Hexagonal Ta2Cr3Si from first principles

The starting structure is Materials Project mp-1218008.

Method
VASP relaxed the atoms and the lattice in PBE, with PBE PAW potentials (Si, Cr_pv, Ta_pv), a 520 eV cutoff, Gaussian smearing of 0.1 eV and 6×6×3 k-points along the computed cell's own vectors. The spins are collinear and spin–orbit coupling is left out, so no moment has an orbital part. An atom's moment is the part within a sphere round it, so the atoms' moments needn't add up to the cell's.

Computing times, on virtual CPUs of a shared server
Method | k-points | Work | Runs | Total CPU time
PBE (VASP) | 6×6×3 | 1 cell of 12 atoms, relaxed | 6 | 2.6 h
A total includes any relaxation, mostly from another method's geometry, and further runs for band edges, spin states, other properties or references, whose cells and meshes can differ.

The PBE formation energy is against the pure elements, each relaxed by the same method, and has no fitted corrections. In a test on known compounds, such values lay typically 0.05 eV per atom from measured enthalpies, and over 0.18 in one case of ten. It doesn't show whether the crystal is stable against other compounds.

Structure
The crystal is hexagonal (P63/mmc). Its 12-atom cell in POSCAR format:
Ta2Cr3Si
1.0
4.8606 0 0
-2.4303 4.2094 0
0 0 8.0827
Si Cr Ta
2 6 4
Direct
0 0 0
0 0 0.5
0.1722 0.3443 0.75
0.6557 0.8278 0.75
0.1722 0.8278 0.75
0.8278 0.6557 0.25
0.3443 0.1722 0.25
0.8278 0.1722 0.25
0.6667 0.3333 0.9349
0.3333 0.6667 0.0651
0.3333 0.6667 0.4349
0.6667 0.3333 0.5651

Spin moments in μB, in the same order of atoms:
PBE: 0.00 0.00 0.00 0.00 0.00 0.00 0.00 0.00 0.00 0.00 0.00 0.00

Results
Net spin moment of the 12-atom cell: PBE gives 0.00 μB
Formation energy: PBE gives −0.381 eV/atom
Volume: PBE gives 13.78 Å³ per atom

In PBE the state given has no atom with a moment of 0.1 μB or more, and no gap or one of under 0.1 eV. Its spins started with sizes of 3 μB on Cr. The crystal was first relaxed from a start with parallel spins, and two other patterns of signs were then tried at that geometry. Both ended with much the same moments as the first. An order that wasn't tried may lie lower. The relaxation kept the symmetry of the atoms and their starting spins. Any distortions of under 0.02 Å were then averaged out.